Relaxed structures: Y2BiO2

In Y2BiO2, one Y atom in 10 was replaced by Zr, Er or Hf. All runs used one cell of 25 atoms, in which the atoms and the lattice relaxed.

Zr substituting for Y in Y2BiO2 (I4/mmm), 1 in 10, relaxed in PBEsol:
{"group": "I4", "cell": {"a": 8.561, "c": 13.049}, "sites": [["Bi", "2a", 0, 0, 0.1995], ["Bi", "8c", 0.0958, 0.7094, 0.7023], ["O", "4b", 0, 0.5, 0.4517], ["O", "8c", 0.0957, 0.1941, 0.9469], ["O", "8c", 0.103, 0.2004, 0.4485], ["Y", "2a", 0, 0, 0.5327], ["Y", "8c", 0.0983, 0.6994, 0.364], ["Y", "8c", 0.1022, 0.6988, 0.0355], ["Zr", "2a", 0, 0, 0.8757]]}

Er substituting for Y in Y2BiO2 (I4/mmm), 1 in 10, spin-polarized, relaxed in PBEsol:
{"group": "I4", "cell": {"a": 8.57, "c": 13.431}, "sites": [["Bi", "2a", 0, 0, 0.2001], ["Bi", "8c", 0.1001, 0.6994, 0.7001], ["Er", "2a", 0, 0, 0.8663], ["O", "4b", 0, 0.5, 0.4497], ["O", "8c", 0.0994, 0.2, 0.4501], ["O", "8c", 0.1006, 0.2008, 0.9507], ["Y", "2a", 0, 0, 0.5314], ["Y", "8c", 0.0995, 0.7007, 0.0311], ["Y", "8c", 0.1008, 0.6998, 0.3688]]}

Hf substituting for Y in Y2BiO2 (I4/mmm), 1 in 10, relaxed in PBEsol:
{"group": "I4", "cell": {"a": 8.555, "c": 13.046}, "sites": [["Bi", "2a", 0, 0, 0.1994], ["Bi", "8c", 0.0959, 0.7096, 0.7025], ["Hf", "2a", 0, 0, 0.8763], ["O", "4b", 0, 0.5, 0.4518], ["O", "8c", 0.0952, 0.1933, 0.9466], ["O", "8c", 0.1031, 0.2004, 0.4485], ["Y", "2a", 0, 0, 0.5328], ["Y", "8c", 0.0983, 0.6993, 0.3638], ["Y", "8c", 0.1023, 0.6989, 0.0356]]}
